Orthorhombic Pb3S2Te from first principles

This crystal was modelled from Pb3S2Te (C2/c) by rearranging the S and Te atoms into a pattern of space group Immm.

Method
The geometry is from r2SCAN (VASP, 450 eV cutoff) under symmetry constraints. Single-point runs followed with the hybrid HSE06 (VASP). Values from PBEsol (VASP) and the machine-learned potential PET-OMAD-S follow a separate relaxation.

Computing times, on virtual CPUs of a shared Intel Xeon server
Method | k-points | One run
r2SCAN (VASP) | 9×9×9 | not given
r2SCAN (GPAW) | 9×9×9 | 13 min on 8 CPUs
PBEsol (VASP) | 9×9×9 | not given
TPSS (VASP) | 9×9×9 | not given
r2SCAN-L (VASP) | 9×9×9 | not given
HSE06 (VASP) | 8×8×8 | not given
B3PW91 (VASP) | 4×4×4 | not given
PET-OMAD-S | n/a | under 1 s on 1 CPU
One run is the wall time to compute the 6-atom cell from scratch, at fixed geometry with those k-points, plus any analysis of its bands, orbitals and charges, which differs between methods. HSE06 (VASP) takes its exact exchange from every second k-point along each axis. Semilocal runs correct the energies, forces and stresses of B3PW91 (VASP) for a coarse k-mesh, and a single run's time leaves them out.

Spin-orbit coupling is left out of the properties listed below, though the crystal holds Pb and Te. The formation energy's elemental references include the S8 molecule.

Structure
data_Pb3S2Te
_symmetry_space_group_name_H-M 'Immm'
_symmetry_Int_Tables_number 71
_cell_length_a 4.342
_cell_length_b 6.222
_cell_length_c 13.064
_cell_angle_alpha 90
_cell_angle_beta 90
_cell_angle_gamma 90
loop_
_atom_site_label
_atom_site_fract_x
_atom_site_fract_y
_atom_site_fract_z
S1 0.5 0 0.163
Te1 0 0.5 0
Pb1 0 0 0.3172
Pb2 0 0 0

Properties
Property | Method and value
Band gap (eV) | r2SCAN gives 0.55, HSE06 gives 0.71, PBEsol gives 0.08
Formation energy (eV/atom) | r2SCAN gives −0.577, PBEsol gives −0.450, PET-OMAD-S gives −0.455
Volume per atom (Å³) | r2SCAN gives 29.41, PBEsol gives 28.28, PET-OMAD-S gives 28.36
Harmonic-mean hole mass (m_e) | r2SCAN gives 0.13
Highest TO phonon at Γ (cm⁻¹) | PET-OMAD-S gives 193

In r2SCAN the gap is nearly direct; the valence edge is mainly Te p and Pb s; the conduction edge is mainly Pb p. The hybrid B3PW91 in the program VASP disagrees on the band gap, giving 1.10 eV.

Stability
The polar vibrations of monochalcogenides of Ge, Sn or Pb are sensitive to the pseudopotential, the basis and, with a narrow gap or none, the k-mesh. Under one functional, two programs can differ on them by tens of cm⁻¹, and even on whether the cell is stable, so a difference between methods needn't come from the functional. At 0 K, PBEsol finds it unstable against strain.